Relaxed structures: Fe3Si

In Fe3Si, every Fe atom was replaced by Mn, Mo or Ru. Each began in the structure of Fe3Si, and the atoms and the lattice relaxed within its symmetry.

Mo3Si (Fm-3m), relaxed in PBE (VASP):
{"group": "Fm-3m", "cell": {"a": 6.202}, "sites": [["Mo", "4b", 0, 0, 0.5], ["Mo", "8c", 0.25, 0.25, 0.25], ["Si", "4a", 0, 0, 0]]}

Ru3Si (Fm-3m), spin-polarized, unstable to distortion according to a learned potential, relaxed in PBE (VASP):
{"group": "Fm-3m", "cell": {"a": 6.024}, "sites": [["Ru", "4b", 0, 0, 0.5], ["Ru", "8c", 0.25, 0.25, 0.25], ["Si", "4a", 0, 0, 0]]}

Mo3Si (Fm-3m), held on the lattice of Fe3Si, relaxed in PBE (VASP):
{"group": "Fm-3m", "cell": {"a": 5.601}, "sites": [["Mo", "4b", 0, 0, 0.5], ["Mo", "8c", 0.25, 0.25, 0.25], ["Si", "4a", 0, 0, 0]]}

Mo3Si (Fm-3m), held on the lattice of Fe3Si, relaxed in r2SCAN (VASP):
{"group": "Fm-3m", "cell": {"a": 5.625}, "sites": [["Mo", "4b", 0, 0, 0.5], ["Mo", "8c", 0.25, 0.25, 0.25], ["Si", "4a", 0, 0, 0]]}
